Relaxed structures: BaSrCrSnO6

In BaSrCrSnO6, every Ba atom was replaced by Ca, Cd or Pb. Each began in the structure of BaSrCrSnO6, and the atoms and the lattice relaxed within its symmetry.

BaSrCrSnO6 (F-43m), spin-polarized, relaxed in GAM (VASP):
{"group": "F-43m", "cell": {"a": 8.116}, "sites": [["Ba", "4a", 0, 0, 0], ["Cr", "4c", 0.25, 0.25, 0.25], ["O", "24g", 0.0066, 0.25, 0.25], ["Sn", "4d", 0.25, 0.25, 0.75], ["Sr", "4b", 0, 0, 0.5]]}

CaSrCrSnO6 (F-43m), spin-polarized, unstable to distortion according to a learned potential, relaxed in PBEsol (VASP):
{"group": "F-43m", "cell": {"a": 7.816}, "sites": [["Ca", "4a", 0, 0, 0], ["Cr", "4d", 0.25, 0.25, 0.75], ["O", "24g", 0.0085, 0.25, 0.75], ["Sn", "4c", 0.25, 0.25, 0.25], ["Sr", "4b", 0, 0, 0.5]]}

CaSrCrSnO6 (F-43m), spin-polarized, unstable to distortion according to a learned potential, relaxed in GAM (VASP):
{"group": "F-43m", "cell": {"a": 7.963}, "sites": [["Ca", "4a", 0, 0, 0], ["Cr", "4d", 0.25, 0.25, 0.75], ["O", "24g", 0.007, 0.25, 0.75], ["Sn", "4c", 0.25, 0.25, 0.25], ["Sr", "4b", 0, 0, 0.5]]}

CdSrCrSnO6 (F-43m), spin-polarized, unstable to distortion according to a learned potential, relaxed in PBEsol (VASP):
{"group": "F-43m", "cell": {"a": 7.806}, "sites": [["Cd", "4a", 0, 0, 0], ["Cr", "4d", 0.25, 0.25, 0.75], ["O", "24g", 0.0091, 0.25, 0.75], ["Sn", "4c", 0.25, 0.25, 0.25], ["Sr", "4b", 0, 0, 0.5]]}

CdSrCrSnO6 (F-43m), spin-polarized, unstable to distortion according to a learned potential, relaxed in GAM (VASP):
{"group": "F-43m", "cell": {"a": 7.965}, "sites": [["Cd", "4a", 0, 0, 0], ["Cr", "4d", 0.25, 0.25, 0.75], ["O", "24g", 0.0072, 0.25, 0.75], ["Sn", "4c", 0.25, 0.25, 0.25], ["Sr", "4b", 0, 0, 0.5]]}

PbSrCrSnO6 (F-43m), spin-polarized, unstable to distortion according to a learned potential, relaxed in PBEsol (VASP):
{"group": "F-43m", "cell": {"a": 7.884}, "sites": [["Cr", "4c", 0.25, 0.25, 0.25], ["O", "24g", 0.0087, 0.25, 0.25], ["Pb", "4a", 0, 0, 0], ["Sn", "4d", 0.25, 0.25, 0.75], ["Sr", "4b", 0, 0, 0.5]]}

PbSrCrSnO6 (F-43m), spin-polarized, unstable to distortion according to a learned potential, relaxed in GAM (VASP):
{"group": "F-43m", "cell": {"a": 8.055}, "sites": [["Cr", "4d", 0.25, 0.25, 0.75], ["O", "24g", 0.0069, 0.25, 0.75], ["Pb", "4a", 0, 0, 0], ["Sn", "4c", 0.25, 0.25, 0.25], ["Sr", "4b", 0, 0, 0.5]]}

PbSrCrSnO6 (F-43m), held on the lattice of BaSrCrSnO6, spin-polarized, relaxed in r2SCAN (VASP):
{"group": "F-43m", "cell": {"a": 7.983}, "sites": [["Cr", "4d", 0.25, 0.25, 0.75], ["O", "24g", 0.0074, 0.25, 0.75], ["Pb", "4a", 0, 0, 0], ["Sn", "4c", 0.25, 0.25, 0.25], ["Sr", "4b", 0, 0, 0.5]]}

PbSrCrSnO6 (F-43m), held on the lattice of BaSrCrSnO6, spin-polarized, relaxed in PBEsol (VASP):
{"group": "F-43m", "cell": {"a": 7.941}, "sites": [["Cr", "4c", 0.25, 0.25, 0.25], ["O", "24g", 0.0087, 0.25, 0.25], ["Pb", "4a", 0, 0, 0], ["Sn", "4d", 0.25, 0.25, 0.75], ["Sr", "4b", 0, 0, 0.5]]}

PbSrCrSnO6 (F-43m), held on the lattice of BaSrCrSnO6, spin-polarized, relaxed in GAM (VASP):
{"group": "F-43m", "cell": {"a": 8.116}, "sites": [["Cr", "4d", 0.25, 0.25, 0.75], ["O", "24g", 0.0067, 0.25, 0.75], ["Pb", "4a", 0, 0, 0], ["Sn", "4c", 0.25, 0.25, 0.25], ["Sr", "4b", 0, 0, 0.5]]}
